Relaxed structures: CrNiSe2

In CrNiSe2, one Se atom in 18 was replaced by N, S or Bi. All runs used one cell of 36 atoms, in which the atoms and the lattice relaxed.

N substituting for Se in CrNiSe2 (P-3m1), 1 in 18, spin-polarized, relaxed in PBEsol:
{"group": "R3m", "cell": {"a": 10.74, "c": 16.514}, "sites": [["Cr", "9b", 0.1817, 0.0908, 0.7893], ["Cr", "9b", 0.2205, 0.441, 0.1109], ["Cr", "9b", 0.2208, 0.4416, 0.7768], ["N", "3a", 0, 0, 0.8325], ["Ni", "9b", 0.2071, 0.1035, 0.2775], ["Ni", "9b", 0.2166, 0.4332, 0.6128], ["Ni", "9b", 0.2197, 0.4395, 0.2821], ["Se", "3a", 0, 0, 0.1919], ["Se", "3a", 0, 0, 0.5295], ["Se", "9b", 0.1096, 0.5548, 0.0283], ["Se", "9b", 0.1097, 0.2193, 0.6917], ["Se", "9b", 0.1097, 0.2194, 0.0207], ["Se", "18c", 0.0004, 0.3306, 0.8627]]}

S substituting for Se in CrNiSe2 (P-3m1), 1 in 18, spin-polarized, relaxed in PBEsol:
{"group": "R3m", "cell": {"a": 10.753, "c": 16.633}, "sites": [["Cr", "9b", 0.214, 0.107, 0.7784], ["Cr", "9b", 0.2202, 0.4404, 0.7768], ["Cr", "9b", 0.2204, 0.1102, 0.4464], ["Ni", "9b", 0.1804, 0.0902, 0.9387], ["Ni", "9b", 0.2201, 0.4401, 0.2781], ["Ni", "9b", 0.222, 0.444, 0.9462], ["S", "3a", 0, 0, 0.8521], ["Se", "3a", 0, 0, 0.1956], ["Se", "3a", 0, 0, 0.532], ["Se", "9b", 0.1107, 0.2214, 0.028], ["Se", "9b", 0.1108, 0.5554, 0.0272], ["Se", "9b", 0.111, 0.5555, 0.3577], ["Se", "18c", 0.0009, 0.331, 0.8647]]}

Bi substituting for Se in CrNiSe2 (P-3m1), 1 in 18, spin-polarized, relaxed in PBEsol:
{"group": "R3m", "cell": {"a": 10.898, "c": 16.557}, "sites": [["Bi", "3a", 0, 0, 0.8672], ["Cr", "9b", 0.2116, 0.4232, 0.4436], ["Cr", "9b", 0.2192, 0.1096, 0.1109], ["Cr", "9b", 0.2196, 0.1098, 0.4429], ["Ni", "9b", 0.2125, 0.425, 0.6129], ["Ni", "9b", 0.2125, 0.1063, 0.6129], ["Ni", "9b", 0.2206, 0.4412, 0.9423], ["Se", "3a", 0, 0, 0.1958], ["Se", "3a", 0, 0, 0.5292], ["Se", "9b", 0.109, 0.2181, 0.3542], ["Se", "9b", 0.1093, 0.2186, 0.6985], ["Se", "9b", 0.1105, 0.5552, 0.6912], ["Se", "18c", 0.0055, 0.3365, 0.1966]]}
